LuAgNi6O8 (R-3)

The starting structure is that of NaLuPd6O8 (Pm-3), with Pd replaced by Ni, and Na replaced by Ag. With the Lu_3 pseudopotential, Lu's bonds to O and F come out up to about 1% shorter than in all-electron runs with the same functional, and volumes up to 4% smaller.

VASP relaxed the atoms and the lattice in PBE+U, with PBE PAW potentials (O, Ni_pv, Ag, Lu_3), a 520 eV cutoff, Gaussian smearing of 0.05 eV, U = 6.2 eV on Ni d and 4×4×4 k-points along the computed cell's own vectors. r2SCAN was run once at that geometry, with no U, from the same starting spins. The spins are collinear and spin–orbit coupling is left out, so no moment has an orbital part. An atom's moment is the part within a sphere round it, so the atoms' moments needn't add up to the cell's. In a test, such moments on V to Ni lay typically 0.2 to 0.4 μB from measured ordered moments. In a test, a search of spin orders like the one below ended with antiparallel spins for three in four known antiferromagnets, and with parallel ones for seven in eight ferromagnets.

Computing times, on virtual CPUs of a shared server
Method | k-points | Work | Runs | Total CPU time
PBE+U (VASP) | 4×4×4 | 1 cell of 16 atoms, relaxed | 11 | 8.9 h
r2SCAN (VASP) | 4×4×4 | 1 cell of 16 atoms, fixed geometry | 1 | 29 min
A total includes any relaxation, mostly from another method's geometry, and further runs for band edges, spin states, other properties or references, whose cells and meshes can differ.

The PBE+U formation energy is against the pure elements, each relaxed by the same method but with no U on Ni. It includes the fitted corrections of Wang et al. (2021) that the Materials Project uses: −0.687 eV for each O and −2.541 eV for each Ni. In a test on known compounds, such values lay typically 0.05 eV per atom from measured enthalpies, and over 0.18 in one case of ten. It doesn't show whether the crystal is stable against other compounds.

The crystal is trigonal (R-3). Its 16-atom cell in extended XYZ format, in Å:
16
Lattice="5.6641 -0.0575 -0.0575 -0.0575 5.6641 -0.0575 -0.0575 -0.0575 5.6641" pbc="T T T"
O 1.309 4.298 1.252
O 4.298 1.252 1.309
O 1.252 1.309 4.298
O 4.221 4.221 4.221
O 4.24 1.251 4.297
O 1.251 4.297 4.24
O 4.297 4.24 1.251
O 1.328 1.328 1.328
Ni 4.187 2.781 -0.069
Ni 2.781 -0.069 4.187
Ni -0.069 4.187 2.781
Ni 2.768 5.618 1.362
Ni 5.618 1.362 2.768
Ni 1.362 2.768 5.618
Ag 2.775 2.775 2.775
Lu 0 0 0

Spin moments in μB, in the same order of atoms:
PBE+U: −0.07 −0.07 −0.07 0.13 0.07 0.07 0.07 −0.13 1.75 1.75 1.75 −1.75 −1.75 −1.75 0.00 0.00
r2SCAN: 0.01 0.01 0.01 0.00 −0.02 −0.02 −0.02 −0.02 0.10 0.10 0.10 −0.04 −0.04 −0.04 0.00 0.00

Net spin moment of the 16-atom cell: PBE+U gives 0.00 μB, r2SCAN gives 0.18 μB
Formation energy: PBE+U gives −1.239 eV/atom
Volume: PBE+U gives 11.35 Å³ per atom

In PBE+U the state given has antiparallel spins that cancel, and a gap at the computed k-points. Its spins started with sizes of 3 μB on Ni. The crystal was first relaxed from a start with parallel spins, and two other patterns of signs were then tried at that geometry. The lower lay 160 meV per atom of Ni below the first state, so it was relaxed in its turn and is the one given. The first had parallel spins, with a net moment of 10.77 μB for this cell. An order that wasn't tried may lie lower. The relaxation kept the symmetry of the atoms and their starting spins. Any distortions of under 0.02 Å were then averaged out. The crystal started in the space group Pm-3 and ended in R-3. That change may belong to this one state at 0 K, and need not be seen in a sample. r2SCAN reached another spin state than PBE+U did.